Relaxed structures: LaCu2InO4

Films of LaCu2InO4 with (11-20) faces were cut to different thicknesses. Each has the bulk's composition, and bare surfaces. The in-plane lattice was held at the bulk's, and all atoms relaxed.

LaCu2InO4 (P-3m1), relaxed in r2SCAN+rVV10:
{"group": "P-3m1", "cell": {"a": 3.59, "c": 11.364}, "sites": [["Cu", "2d", "1/3", "2/3", 0.7395], ["In", "1b", 0, 0, 0.5], ["La", "1a", 0, 0, 0], ["O", "2d", "1/3", "2/3", 0.5804], ["O", "2d", "1/3", "2/3", 0.8976]]}

The (11-20) surface of LaCu2InO4 (P-3m1), 3.6 Å film, relaxed in HSE06:
16
Lattice="11.4403 0 0 0 6.2307 0 0 0 14.801" pbc="T T F"
O 4.769 1.547 6.41
O 6.671 4.683 6.41
La 0 3.115 6.546
Cu 2.974 1.343 6.62
Cu 8.466 4.888 6.62
O 1.205 1.161 6.8
O 10.236 5.07 6.8
In 5.72 0 7.415
In 5.72 3.115 7.386
O 10.236 1.955 8.001
O 1.205 4.276 8.001
Cu 8.466 1.772 8.181
Cu 2.974 4.458 8.181
La 0 0 8.255
O 6.671 1.568 8.391
O 4.769 4.663 8.391

The (11-20) surface of LaCu2InO4 (P-3m1), 3.6 Å film, relaxed in PBEsol:
16
Lattice="11.2914 0 0 0 6.2387 0 0 0 14.801" pbc="T T F"
O 4.734 1.552 6.334
O 6.558 4.687 6.334
La 0 3.119 6.513
Cu 2.98 1.37 6.693
Cu 8.311 4.869 6.693
O 1.224 1.207 6.89
O 10.068 5.032 6.89
In 5.646 0 7.413
In 5.646 3.119 7.388
O 10.068 1.913 7.911
O 1.224 4.326 7.911
Cu 8.311 1.75 8.108
Cu 2.98 4.489 8.108
La 0 0 8.288
O 6.558 1.568 8.467
O 4.734 4.671 8.467

The (11-20) surface of LaCu2InO4 (P-3m1), 3.6 Å film, relaxed in r2SCAN:
16
Lattice="11.3777 0 0 0 6.2475 0 0 0 14.801" pbc="T T F"
O 4.759 1.553 6.367
O 6.619 4.695 6.367
La 0 3.124 6.501
Cu 2.991 1.361 6.685
Cu 8.387 4.886 6.685
O 1.229 1.191 6.87
O 10.149 5.056 6.87
In 5.689 0 7.415
In 5.689 3.124 7.386
O 10.149 1.933 7.931
O 1.229 4.315 7.931
Cu 8.387 1.762 8.116
Cu 2.991 4.485 8.116
La 0 0 8.3
O 6.619 1.571 8.434
O 4.759 4.676 8.434

The (11-20) surface of LaCu2InO4 (P-3m1), 3.6 Å film, relaxed in r2SCAN+rVV10:
16
Lattice="11.3628 0 0 0 6.2186 0 0 0 14.801" pbc="T T F"
O 4.754 1.545 6.359
O 6.609 4.673 6.359
La 0 3.109 6.488
Cu 2.99 1.354 6.694
Cu 8.373 4.865 6.694
O 1.23 1.184 6.882
O 10.133 5.034 6.882
In 5.681 0 7.416
In 5.681 3.109 7.385
O 10.133 1.925 7.919
O 1.23 4.294 7.919
Cu 8.373 1.755 8.107
Cu 2.99 4.463 8.107
La 0 0 8.313
O 6.609 1.564 8.442
O 4.754 4.655 8.442

The (11-20) surface of LaCu2InO4 (P-3m1), 5.4 Å film, relaxed in HSE06:
24
Lattice="11.4403 0 0 0 6.2307 0 0 0 16.602" pbc="T T F"
La 0 3.115 6.434
O 1.183 1.219 6.576
Cu 2.982 1.297 6.639
Cu 8.458 4.933 6.639
O 10.257 5.011 6.576
O 4.814 1.304 6.674
O 6.626 4.927 6.674
In 5.72 3.115 6.82
La 0 0 8.301
In 5.72 0 8.301
O 6.831 1.987 8.301
Cu 8.624 2.147 8.301
O 10.415 2.172 8.301
O 1.025 4.058 8.301
Cu 2.817 4.084 8.301
O 4.609 4.244 8.301
In 5.72 3.115 9.782
O 4.814 1.304 9.928
O 6.626 4.927 9.928
O 1.183 1.219 10.026
Cu 2.982 1.297 9.963
Cu 8.458 4.933 9.963
O 10.257 5.011 10.026
La 0 3.115 10.168

The (11-20) surface of LaCu2InO4 (P-3m1), 5.4 Å film, relaxed in PBEsol:
24
Lattice="11.2914 0 0 0 6.2387 0 0 0 16.602" pbc="T T F"
La 0 3.119 6.434
O 1.168 1.226 6.603
O 10.124 5.013 6.603
O 4.739 1.276 6.657
O 6.552 4.963 6.657
Cu 2.94 1.341 6.772
In 5.646 3.119 6.802
Cu 8.351 4.897 6.772
La 0 0 8.301
In 5.646 0 8.301
O 6.752 2.003 8.301
O 10.295 2.18 8.301
Cu 8.518 2.255 8.301
Cu 2.773 3.984 8.301
O 0.997 4.058 8.301
O 4.539 4.236 8.301
Cu 2.94 1.341 9.83
In 5.646 3.119 9.8
Cu 8.351 4.897 9.83
O 4.739 1.276 9.945
O 6.552 4.963 9.945
O 1.168 1.226 9.999
O 10.124 5.013 9.999
La 0 3.119 10.168

The (11-20) surface of LaCu2InO4 (P-3m1), 5.4 Å film, relaxed in r2SCAN:
24
Lattice="11.3777 0 0 0 6.2475 0 0 0 16.602" pbc="T T F"
La 0 3.124 6.414
O 1.187 1.223 6.585
O 10.191 5.024 6.585
Cu 2.968 1.325 6.726
O 4.781 1.287 6.677
Cu 8.409 4.922 6.726
O 6.597 4.961 6.677
In 5.689 3.124 6.805
La 0 0 8.301
In 5.689 0 8.301
O 6.799 2.006 8.301
Cu 8.578 2.21 8.301
O 10.36 2.187 8.301
Cu 2.8 4.037 8.301
O 1.018 4.06 8.301
O 4.578 4.241 8.301
In 5.689 3.124 9.797
Cu 2.968 1.325 9.876
O 4.781 1.287 9.925
Cu 8.409 4.922 9.876
O 6.597 4.961 9.925
O 1.187 1.223 10.017
O 10.191 5.024 10.017
La 0 3.124 10.188

The (11-20) surface of LaCu2InO4 (P-3m1), 5.4 Å film, relaxed in r2SCAN+rVV10:
24
Lattice="11.3628 0 0 0 6.2186 0 0 0 16.602" pbc="T T F"
La 0 3.109 6.412
O 1.187 1.212 6.589
O 10.176 5.006 6.589
Cu 2.965 1.316 6.744
O 4.775 1.275 6.682
O 6.588 4.944 6.682
Cu 8.398 4.902 6.744
In 5.681 3.109 6.806
La 0 0 8.301
In 5.681 0 8.301
O 6.791 1.998 8.301
Cu 8.567 2.208 8.301
O 10.347 2.183 8.301
O 1.016 4.035 8.301
Cu 2.796 4.01 8.301
O 4.571 4.221 8.301
In 5.681 3.109 9.796
Cu 2.965 1.316 9.858
O 4.775 1.275 9.92
O 6.588 4.944 9.92
Cu 8.398 4.902 9.858
O 1.187 1.212 10.013
O 10.176 5.006 10.013
La 0 3.109 10.19

The (11-20) surface of LaCu2InO4 (P-3m1), 7.2 Å film, relaxed in HSE06:
32
Lattice="11.4403 0 0 0 6.2307 0 0 0 18.4029" pbc="T T F"
La 0 3.115 6.392
O 1.232 1.214 6.575
Cu 3.032 1.286 6.643
Cu 8.408 4.945 6.643
O 10.208 5.016 6.575
O 4.87 1.316 6.671
O 6.57 4.915 6.671
In 5.72 3.115 7.1
La 0 0 8.155
In 5.72 0 8.156
O 10.382 2.137 8.151
O 1.058 4.094 8.151
Cu 8.592 2.124 8.384
Cu 2.848 4.106 8.384
O 6.786 2.047 8.577
O 4.654 4.183 8.577
O 4.654 1.068 9.826
O 6.786 5.163 9.826
Cu 2.848 0.991 10.019
Cu 8.592 5.24 10.019
La 0 3.115 10.248
In 5.72 3.115 10.247
O 1.058 0.979 10.252
O 10.382 5.252 10.252
In 5.72 0 11.303
O 6.57 1.799 11.732
O 4.87 4.431 11.732
Cu 8.408 1.829 11.76
O 10.208 1.901 11.828
O 1.232 4.33 11.828
Cu 3.032 4.401 11.76
La 0 0 12.011

The (11-20) surface of LaCu2InO4 (P-3m1), 7.2 Å film, relaxed in PBEsol:
32
Lattice="11.2914 0 0 0 6.2387 0 0 0 18.4029" pbc="T T F"
La 0 3.119 6.391
O 1.219 1.23 6.613
O 4.802 1.301 6.637
O 6.49 4.938 6.637
O 10.072 5.008 6.613
Cu 2.993 1.323 6.753
Cu 8.298 4.916 6.753
In 5.646 3.119 7.086
La 0 0 8.184
In 5.646 0 8.156
O 10.26 2.141 8.158
O 1.032 4.097 8.158
Cu 8.493 2.144 8.425
Cu 2.798 4.094 8.425
O 6.706 2.041 8.583
O 4.586 4.198 8.583
O 4.586 1.079 9.82
O 6.706 5.16 9.82
Cu 2.798 0.975 9.978
Cu 8.493 5.264 9.978
O 1.032 0.978 10.245
La 0 3.119 10.218
In 5.646 3.119 10.247
O 10.26 5.261 10.245
In 5.646 0 11.317
Cu 8.298 1.796 11.65
Cu 2.993 4.442 11.65
O 6.49 1.818 11.766
O 10.072 1.889 11.79
O 1.219 4.35 11.79
O 4.802 4.42 11.766
La 0 0 12.012

The (11-20) surface of LaCu2InO4 (P-3m1), 7.2 Å film, relaxed in r2SCAN:
32
Lattice="11.3777 0 0 0 6.2475 0 0 0 18.4029" pbc="T T F"
La 0 3.124 6.361
O 1.236 1.225 6.591
O 10.142 5.022 6.591
Cu 3.019 1.313 6.718
O 4.84 1.307 6.66
O 6.537 4.94 6.66
Cu 8.359 4.934 6.718
In 5.689 3.124 7.082
O 10.323 2.149 8.142
O 1.055 4.099 8.142
La 0 0 8.176
In 5.689 0 8.161
Cu 8.547 2.146 8.398
Cu 2.831 4.102 8.398
O 6.751 2.053 8.58
O 4.626 4.195 8.58
O 4.626 1.071 9.823
O 6.751 5.176 9.823
Cu 2.831 0.978 10.005
Cu 8.547 5.27 10.005
La 0 3.124 10.227
In 5.689 3.124 10.242
O 1.055 0.975 10.261
O 10.323 5.272 10.261
In 5.689 0 11.321
O 6.537 1.817 11.743
Cu 8.359 1.81 11.685
Cu 3.019 4.437 11.685
O 4.84 4.431 11.743
O 10.142 1.899 11.812
O 1.236 4.349 11.812
La 0 0 12.042

The (11-20) surface of LaCu2InO4 (P-3m1), 7.2 Å film, relaxed in r2SCAN+rVV10:
32
Lattice="11.3628 0 0 0 6.2186 0 0 0 18.4029" pbc="T T F"
La 0 3.109 6.357
O 1.235 1.216 6.601
O 10.128 5.003 6.601
Cu 3.014 1.305 6.741
O 4.832 1.297 6.666
O 6.531 4.922 6.666
Cu 8.349 4.914 6.741
In 5.681 3.109 7.084
O 10.308 2.144 8.14
O 1.055 4.075 8.14
La 0 0 8.187
In 5.681 0 8.168
Cu 8.536 2.136 8.407
Cu 2.827 4.082 8.407
O 6.743 2.038 8.582
O 4.62 4.18 8.582
O 4.62 1.071 9.821
O 6.743 5.148 9.821
Cu 2.827 0.973 9.996
Cu 8.536 5.245 9.996
La 0 3.109 10.216
In 5.681 3.109 10.235
O 1.055 0.965 10.262
O 10.308 5.253 10.262
In 5.681 0 11.319
O 6.531 1.813 11.737
Cu 8.349 1.805 11.662
Cu 3.014 4.414 11.662
O 4.832 4.406 11.737
O 10.128 1.893 11.802
O 1.235 4.325 11.802
La 0 0 12.046

The (11-20) surface of LaCu2InO4 (P-3m1), 9.0 Å film, relaxed in HSE06:
40
Lattice="11.4403 0 0 0 6.2307 0 0 0 20.2039" pbc="T T F"
La 0 3.115 6.31
O 1.228 1.23 6.493
O 10.213 5.001 6.493
Cu 3.021 1.285 6.665
Cu 8.419 4.945 6.665
O 4.846 1.293 6.813
O 6.595 4.937 6.813
In 5.72 3.115 7.048
La 0 0 8.109
O 10.378 2.15 8.1
O 1.062 4.081 8.1
Cu 8.593 2.135 8.346
Cu 2.847 4.095 8.346
In 5.72 0 8.391
O 6.79 2.046 8.548
O 4.651 4.185 8.548
O 1.067 1.012 10.102
Cu 2.884 1.018 10.102
O 4.727 1.023 10.102
La 0 3.115 10.102
In 5.72 3.115 10.102
O 6.713 5.208 10.102
Cu 8.557 5.212 10.102
O 10.374 5.219 10.102
O 6.79 2.046 11.656
O 4.651 4.185 11.656
In 5.72 0 11.813
Cu 8.593 2.135 11.858
Cu 2.847 4.095 11.858
La 0 0 12.095
O 10.378 2.15 12.104
O 1.062 4.081 12.104
In 5.72 3.115 13.156
O 4.846 1.293 13.391
O 6.595 4.937 13.391
Cu 3.021 1.285 13.539
Cu 8.419 4.945 13.539
O 1.228 1.23 13.711
O 10.213 5.001 13.711
La 0 3.115 13.893

The (11-20) surface of LaCu2InO4 (P-3m1), 9.0 Å film, relaxed in PBEsol:
40
Lattice="11.2914 0 0 0 6.2387 0 0 0 20.2039" pbc="T T F"
La 0 3.119 6.316
O 1.217 1.244 6.532
O 10.074 4.994 6.532
Cu 2.982 1.323 6.772
O 4.781 1.268 6.781
Cu 8.31 4.916 6.772
O 6.51 4.971 6.781
In 5.646 3.119 7.028
La 0 0 8.132
O 10.256 2.153 8.106
O 1.035 4.085 8.106
In 5.646 0 8.39
Cu 8.494 2.173 8.374
Cu 2.798 4.066 8.374
O 6.71 2.039 8.548
O 4.581 4.2 8.548
O 1.038 1.009 10.102
Cu 2.833 1.042 10.102
O 4.653 1.036 10.102
La 0 3.119 10.102
In 5.646 3.119 10.102
O 6.639 5.203 10.102
Cu 8.458 5.197 10.102
O 10.254 5.23 10.102
O 6.71 2.039 11.656
O 4.581 4.2 11.656
In 5.646 0 11.814
Cu 8.494 2.173 11.83
Cu 2.798 4.066 11.83
La 0 0 12.072
O 10.256 2.153 12.098
O 1.035 4.085 12.098
In 5.646 3.119 13.176
Cu 2.982 1.323 13.432
O 4.781 1.268 13.423
Cu 8.31 4.916 13.432
O 6.51 4.971 13.423
O 1.217 1.244 13.672
O 10.074 4.994 13.672
La 0 3.119 13.888

The (11-20) surface of LaCu2InO4 (P-3m1), 9.0 Å film, relaxed in r2SCAN:
40
Lattice="11.3777 0 0 0 6.2475 0 0 0 20.2039" pbc="T T F"
La 0 3.124 6.279
O 1.233 1.239 6.498
O 10.144 5.008 6.498
Cu 3.006 1.313 6.734
Cu 8.371 4.934 6.734
O 4.816 1.279 6.809
O 6.561 4.968 6.809
In 5.689 3.124 7.03
La 0 0 8.113
O 10.32 2.161 8.087
O 1.058 4.086 8.087
In 5.689 0 8.392
Cu 8.548 2.165 8.35
Cu 2.83 4.082 8.35
O 6.757 2.049 8.548
O 4.621 4.198 8.548
O 1.062 1.011 10.102
Cu 2.866 1.033 10.102
O 4.696 1.032 10.102
La 0 3.124 10.102
In 5.689 3.124 10.102
O 6.682 5.215 10.102
Cu 8.511 5.214 10.102
O 10.316 5.237 10.102
O 6.757 2.049 11.656
O 4.621 4.198 11.656
In 5.689 0 11.812
Cu 8.548 2.165 11.854
Cu 2.83 4.082 11.854
La 0 0 12.091
O 10.32 2.161 12.117
O 1.058 4.086 12.117
In 5.689 3.124 13.173
O 4.816 1.279 13.395
O 6.561 4.968 13.395
Cu 3.006 1.313 13.47
Cu 8.371 4.934 13.47
O 1.233 1.239 13.705
O 10.144 5.008 13.705
La 0 3.124 13.924

The (11-20) surface of LaCu2InO4 (P-3m1), 9.0 Å film, relaxed in r2SCAN+rVV10:
40
Lattice="11.3628 0 0 0 6.2186 0 0 0 20.2039" pbc="T T F"
La 0 3.109 6.282
O 1.232 1.229 6.508
O 10.131 4.99 6.508
Cu 3 1.305 6.759
O 4.807 1.269 6.822
O 6.556 4.95 6.822
Cu 8.363 4.914 6.759
In 5.681 3.109 7.038
La 0 0 8.122
O 10.306 2.156 8.093
O 1.056 4.062 8.093
In 5.681 0 8.401
Cu 8.539 2.155 8.365
Cu 2.824 4.063 8.365
O 6.75 2.035 8.555
O 4.613 4.183 8.555
O 1.063 1.001 10.102
Cu 2.863 1.028 10.102
O 4.69 1.032 10.102
La 0 3.109 10.102
In 5.681 3.109 10.102
O 6.673 5.187 10.102
Cu 8.499 5.19 10.102
O 10.3 5.218 10.102
O 6.75 2.035 11.649
O 4.613 4.183 11.649
In 5.681 0 11.803
Cu 8.539 2.155 11.839
Cu 2.824 4.063 11.839
La 0 0 12.082
O 10.306 2.156 12.111
O 1.056 4.062 12.111
In 5.681 3.109 13.166
Cu 3 1.305 13.445
O 4.807 1.269 13.382
O 6.556 4.95 13.382
Cu 8.363 4.914 13.445
O 1.232 1.229 13.696
O 10.131 4.99 13.696
La 0 3.109 13.922
